Relaxed structures: NaYPd10

One point defect at a time was put into NaYPd10: Pd vacancy (8-fold site); Pd vacancy (12-fold site). The perfect cell has 36 atoms. Its lattice was held, and the atoms relaxed.

A neutral Pd vacancy (8-fold site) in NaYPd10 (P6/mmm), 36-atom cell, relaxed in PBEsol (VASP):
{"group": "Cmm2", "cell": {"a": 9.027, "b": 15.635, "c": 8.784}, "sites": [["Na", "2a", 0, 0, 0.4974], ["Na", "4e", 0, 0.3307, 0.5002], ["Pd", "2b", 0, 0.5, 0.7505], ["Pd", "4c", 0.25, 0.25, 0.2498], ["Pd", "4c", 0.25, 0.25, 0.7512], ["Pd", "4d", 0.1611, 0.5, 0.0036], ["Pd", "4d", 0.1615, 0.5, 0.4987], ["Pd", "4e", 0, 0.1577, 0.2501], ["Pd", "4e", 0, 0.1659, 0.7511], ["Pd", "8f", 0.1688, 0.1644, 0.002], ["Pd", "8f", 0.1689, 0.1649, 0.4994], ["Pd", "8f", 0.2305, 0.4168, 0.2506], ["Pd", "8f", 0.2491, 0.4171, 0.7511], ["Y", "2a", 0, 0, 0.001], ["Y", "4e", 0, 0.3305, 0.9899]]}

A neutral Pd vacancy (12-fold site) in NaYPd10 (P6/mmm), 36-atom cell, relaxed in PBEsol (VASP):
{"group": "P-62m", "cell": {"a": 9.027, "c": 8.784}, "sites": [["Na", "3g", 0, 0.3148, 0.5], ["Pd", "1a", 0, 0, 0], ["Pd", "2c", "1/3", "2/3", 0], ["Pd", "2d", "1/3", "2/3", 0.5], ["Pd", "3f", 0, 0.6765, 0], ["Pd", "3g", 0, 0.6507, 0.5], ["Pd", "6i", 0, 0.8351, 0.2585], ["Pd", "12l", 0.1667, 0.6674, 0.2479], ["Y", "3f", 0, 0.3375, 0]]}
